Fe12Co10ZnB6 (Fm-3m)

The starting structure is that of Co22InB6 (Fm-3m), with the Co on one of its sites replaced by Fe, and In replaced by Zn.

VASP relaxed the atoms and the lattice in PBE, with PBE PAW potentials (B, Fe_pv, Co, Zn), a 520 eV cutoff, Gaussian smearing of 0.1 eV and 5×5×5 k-points along the computed cell's own vectors. The spins are collinear and spin–orbit coupling is left out, so no moment has an orbital part. An atom's moment is the part within a sphere round it, so the atoms' moments needn't add up to the cell's. In a test, such moments on V to Ni lay typically 0.2 to 0.4 μB from measured ordered moments.

Computing times, on virtual CPUs of a shared server
Method | k-points | Work | Runs | Total CPU time
PBE (VASP) | 5×5×5 | 1 cell of 29 atoms, relaxed | 2 | 78 min
A total includes any relaxation, mostly from another method's geometry, and further runs for band edges, spin states, other properties or references, whose cells and meshes can differ.

The PBE formation energy is against the pure elements, each relaxed by the same method, and has no fitted corrections. In a test on known compounds, such values lay typically 0.05 eV per atom from measured enthalpies, and over 0.18 in one case of ten. It doesn't show whether the crystal is stable against other compounds.

Property | Method and value
Net spin moment of the 29-atom cell | PBE gives 37.12 μB
Formation energy | PBE gives −0.164 eV/atom
Volume | PBE gives 10.05 Å³ per atom

In PBE the state given has parallel spins, and no gap or one of under 0.1 eV. Its spins started with sizes of 3 μB on Fe and 2.5 μB on Co. The crystal was relaxed from a start with parallel spins. No other order was tried, so the true one is left open. The relaxation kept the symmetry of the atoms and their starting spins. Any distortions of under 0.02 Å were then averaged out.

The crystal is cubic (Fm-3m). Its 29-atom cell in fractional coordinates:
a, b, c = 7.442, 7.442, 7.442 Å; α, β, γ = 60°, 60°, 60°
B 0.719 0.719 0.281
B 0.281 0.719 0.281
B 0.719 0.281 0.281
B 0.281 0.281 0.719
B 0.719 0.281 0.719
B 0.281 0.719 0.719
Fe 0 0 0.3437
Fe 0.6563 0 0.3437
Fe 0 0.6563 0.3437
Fe 0.6563 0.3437 0
Fe 0 0.3437 0
Fe 0 0.3437 0.6563
Fe 0.3437 0.6563 0
Fe 0.3437 0 0.6563
Fe 0.3437 0 0
Fe 0 0 0.6563
Fe 0 0.6563 0
Fe 0.6563 0 0
Co 0.75 0.75 0.75
Co 0.25 0.25 0.25
Co 0.6193 0.6193 0.142
Co 0.6193 0.142 0.6193
Co 0.142 0.6193 0.6193
Co 0.6193 0.6193 0.6193
Co 0.3807 0.3807 0.858
Co 0.3807 0.858 0.3807
Co 0.858 0.3807 0.3807
Co 0.3807 0.3807 0.3807
Zn 0 0 0

Spin moments in μB, in the same order of atoms:
PBE: −0.13 −0.13 −0.13 −0.13 −0.13 −0.13 2.17 2.17 2.17 2.17 2.17 2.17 2.17 2.17 2.17 2.17 2.17 2.17 1.87 1.87 1.09 1.09 1.09 1.09 1.09 1.09 1.09 1.09 −0.06